Relaxed structures: FePd7

One point defect at a time was put into FePd7: Fe-on-Pd antisite (next to 4 Fe and 8 Pd); Pd vacancy (next to 2 Fe and 10 Pd). The perfect cell has 32 atoms. Its lattice was held, and the atoms relaxed.

FePd7 (I4/mmm), spin-polarized, relaxed in r2SCAN:
{"group": "I4/mmm", "cell": {"a": 3.894, "c": 15.476}, "sites": [["Fe", "2a", 0, 0, 0], ["Pd", "2b", 0, 0, 0.5], ["Pd", "4e", 0, 0, 0.2513], ["Pd", "8g", 0, 0.5, 0.1205]]}

A neutral Fe-on-Pd antisite (next to 4 Fe and 8 Pd) in FePd7 (I4/mmm), 32-atom cell, spin-polarized, relaxed in PBEsol:
{"group": "C2/m", "cell": {"a": 10.9, "b": 10.9, "c": 8.161, "beta": 109.51}, "sites": [["Fe", "2b", 0, 0.5, 0], ["Fe", "4g", 0, 0.2492, 0], ["Fe", "4i", 0.249, 0, 0.0001], ["Pd", "2a", 0, 0, 0], ["Pd", "4e", 0.25, 0.25, 0], ["Pd", "4i", 0.1236, 0.5, 0.498], ["Pd", "4i", 0.1255, 0, 0.4985], ["Pd", "8j", 0.0642, 0.3769, 0.7644], ["Pd", "8j", 0.0648, 0.1256, 0.7572], ["Pd", "8j", 0.1254, 0.2509, 0.5014], ["Pd", "8j", 0.1821, 0.3769, 0.2359], ["Pd", "8j", 0.1862, 0.1255, 0.2424]]}

A neutral Fe-on-Pd antisite (next to 4 Fe and 8 Pd) in FePd7 (I4/mmm), 32-atom cell, spin-polarized, relaxed in r2SCAN:
{"group": "C2/m", "cell": {"a": 11.014, "b": 11.014, "c": 8.213, "beta": 109.59}, "sites": [["Fe", "2b", 0, 0.5, 0], ["Fe", "4g", 0, 0.248, 0], ["Fe", "4i", 0.2478, 0, 0.0002], ["Pd", "2a", 0, 0, 0], ["Pd", "4e", 0.25, 0.25, 0], ["Pd", "4i", 0.1235, 0.5, 0.4977], ["Pd", "4i", 0.1257, 0, 0.4988], ["Pd", "8j", 0.0644, 0.377, 0.7655], ["Pd", "8j", 0.0649, 0.1256, 0.7576], ["Pd", "8j", 0.1253, 0.251, 0.5013], ["Pd", "8j", 0.1818, 0.377, 0.2349], ["Pd", "8j", 0.1862, 0.1255, 0.2421]]}

A neutral Pd vacancy (next to 2 Fe and 10 Pd) in FePd7 (I4/mmm), 32-atom cell, spin-polarized, relaxed in PBEsol:
31
Lattice="0 7.7077 0 7.7077 0 0 1.9269 1.9269 -7.6928" pbc="T T T"
Fe 1.927 1.931 -7.678
Fe 5.781 1.926 -7.689
Pd 3.953 3.846 -7.652
Pd 7.609 3.852 -7.657
Fe 1.933 5.778 -7.681
Pd 3.851 7.716 -7.679
Pd 7.71 7.709 -7.683
Pd 1.926 3.855 -5.871
Pd 3.902 1.958 -5.824
Pd 7.66 1.958 -5.834
Pd 3.903 5.75 -5.832
Pd 7.658 5.749 -5.832
Pd 1.926 7.706 -5.83
Pd 5.782 7.707 -5.825
Pd 3.88 3.857 -3.895
Pd 7.682 3.852 -3.892
Pd 3.858 7.704 -3.872
Pd 7.704 7.71 -3.868
Pd 1.917 1.945 -3.848
Pd 5.79 1.953 -3.847
Pd 1.924 5.763 -3.844
Pd 5.783 5.756 -3.843
Pd 3.853 1.93 -1.89
Pd 5.786 3.845 -1.855
Pd 3.853 5.778 -1.861
Pd 7.708 5.779 -1.86
Pd 1.922 7.717 -1.861
Pd 5.785 7.716 -1.856
Pd 7.708 1.929 -1.822
Pd 1.921 3.845 -1.847
Fe 3.849 3.855 -0.002

A neutral Pd vacancy (next to 2 Fe and 10 Pd) in FePd7 (I4/mmm), 32-atom cell, spin-polarized, relaxed in r2SCAN:
31
Lattice="0 7.788 0 7.788 0 0 1.947 1.947 -7.7378" pbc="T T T"
Fe 1.949 1.946 -7.723
Pd 4.013 3.886 -7.694
Pd 7.669 3.892 -7.698
Fe 1.953 5.843 -7.727
Pd 3.898 7.796 -7.724
Pd 7.784 7.79 -7.728
Fe 5.839 9.732 -7.735
Pd 3.944 1.976 -5.861
Pd 7.738 1.977 -5.872
Pd 1.946 3.895 -5.922
Pd 3.945 5.811 -5.871
Pd 7.736 5.811 -5.87
Pd 1.946 7.787 -5.874
Pd 5.842 7.788 -5.857
Pd 1.935 1.965 -3.871
Pd 5.853 1.975 -3.865
Pd 3.919 3.897 -3.924
Pd 7.763 3.892 -3.916
Pd 1.943 5.823 -3.869
Pd 5.845 5.814 -3.862
Pd 3.896 7.784 -3.895
Pd 7.786 7.79 -3.888
Pd 3.893 1.95 -1.905
Pd 1.941 3.884 -1.854
Pd 5.847 3.885 -1.86
Pd 3.893 5.837 -1.874
Pd 7.789 5.84 -1.865
Pd 1.943 7.797 -1.867
Pd 5.845 7.798 -1.859
Pd 7.79 1.948 -1.816
Fe 3.889 3.897 -0.003
